Relaxed structures: PtSi2C2Sn

A uniaxial stress strained PtSi2C2Sn along [100]. Positive strain is tensile. Indices refer to the conventional cell of the ordered crystal (Imm2). The atoms and the rest of the lattice relaxed, so that the only stress is the imposed one.

PtSi2C2Sn (Imm2), -1% uniaxial strain along [100], relaxed in PBE:
{"group": "Imm2", "cell": {"a": 3.044, "b": 3.221, "c": 17.458}, "sites": [["C", "2b", 0, 0.5, 0.363], ["C", "2b", 0, 0.5, 0.985], ["Pt", "2b", 0, 0.5, 0.6495], ["Si", "2a", 0, 0, 0.5487], ["Si", "2a", 0, 0, 0.9235], ["Sn", "2a", 0, 0, 0.2803]]}

PtSi2C2Sn (Imm2), +1% uniaxial strain along [100], relaxed in PBE:
{"group": "Imm2", "cell": {"a": 3.105, "b": 3.221, "c": 17.349}, "sites": [["C", "2a", 0, 0, 0.3633], ["C", "2a", 0, 0, 0.9851], ["Pt", "2a", 0, 0, 0.65], ["Si", "2b", 0, 0.5, 0.5484], ["Si", "2b", 0, 0.5, 0.9232], ["Sn", "2b", 0, 0.5, 0.2799]]}

PtSi2C2Sn (Imm2), +2% uniaxial strain along [100], relaxed in PBE:
{"group": "Imm2", "cell": {"a": 3.136, "b": 3.221, "c": 17.291}, "sites": [["C", "2b", 0, 0.5, 0.3635], ["C", "2b", 0, 0.5, 0.9852], ["Pt", "2b", 0, 0.5, 0.6503], ["Si", "2a", 0, 0, 0.5482], ["Si", "2a", 0, 0, 0.9231], ["Sn", "2a", 0, 0, 0.2798]]}

PtSi2C2Sn (Imm2), +2% uniaxial strain along [100], other dimensions held, relaxed in PBE:
{"group": "Imm2", "cell": {"a": 3.136, "b": 3.221, "c": 17.405}, "sites": [["C", "2b", 0, 0.5, 0.3636], ["C", "2b", 0, 0.5, 0.9853], ["Pt", "2b", 0, 0.5, 0.6501], ["Si", "2a", 0, 0, 0.5482], ["Si", "2a", 0, 0, 0.9231], ["Sn", "2a", 0, 0, 0.2798]]}
